Computed properties of Cd2BiPO6 (Cmc21)

This crystal was derived from Ca2BiAsO6 (Cmc21) by replacing As by P, then replacing Ca by Cd.

Method
We optimised the atoms and lattice with plane-wave HSE06 in VASP, keeping the symmetry. For comparison we relaxed it with r2SCAN (VASP) and the machine-learned potential MACE-MPA-0.

Computing times, on virtual CPUs of a shared Intel Xeon server
Method | k-points | One run
HSE06 (VASP) | 2×2×3 | 6 min on 16 CPUs
r2SCAN (VASP) | 3×3×4 | 4.6 min on 2 CPUs
mBJ (VASP) | 3×3×4 | 4.8 min on 2 CPUs
DD-RSH-CAM (VASP) | 2×2×2 | 3 min on 16 CPUs
MACE-MPA-0 | n/a | under 1 s on 1 CPU
One run is the wall time to compute the 20-atom cell from scratch, at fixed geometry with those k-points, plus any analysis of its bands, orbitals and charges, which differs between methods. One run of DD-RSH-CAM (VASP) leaves out the run for its permittivity. Semilocal runs correct the energies, forces and stresses of HSE06 (VASP) for a coarse k-mesh, and a single run's time leaves them out.

Spin-orbit coupling is left out of the properties listed below, though the crystal holds Bi. The formation energy's elemental references include orthorhombic P. The HSE06 k-mesh is coarse, which can put its gap about 0.05 eV off.

Structure
Orthorhombic, Cmc21 (No. 36), with a = 8.599 Å, b = 11.386 Å, c = 5.539 Å
O 4a (0, 0.0333, 0.571), 4a (0, 0.1944, 0.258), 8b (0.154, 0.4979, 0.267), 8b (0.354, 0.2800, 0.151)
Cd 8b (0.200, 0.1116, 0.018)
P 4a (0, 0.1658, 0.532)
Bi 4a (0, 0.4039, 0.011)

Cd has 6 O at 2.25 to 2.45 Å; Bi has 4 O at 2.20 to 2.22 Å; P has 4 O at 1.52 to 1.55 Å.

Properties
Band gap (eV): HSE06 gives 3.92, r2SCAN gives 3.10
Formation energy (eV/atom): HSE06 gives −1.704, r2SCAN gives −1.832, MACE-MPA-0 gives −1.784
Volume per atom (Å³): HSE06 gives 13.56, r2SCAN gives 13.48, MACE-MPA-0 gives 14.01
Bulk modulus (GPa): MACE-MPA-0 gives 91
Harmonic-mean electron mass (m_e): HSE06 gives 1.070, r2SCAN gives 1.102

In HSE06 the valence edge is mainly O p. TASK in the program GPAW has no result, as it didn't converge within the allowed steps.

Stability
At 0 K, MACE-MPA-0 finds no imaginary vibration in a supercell of 40 atoms.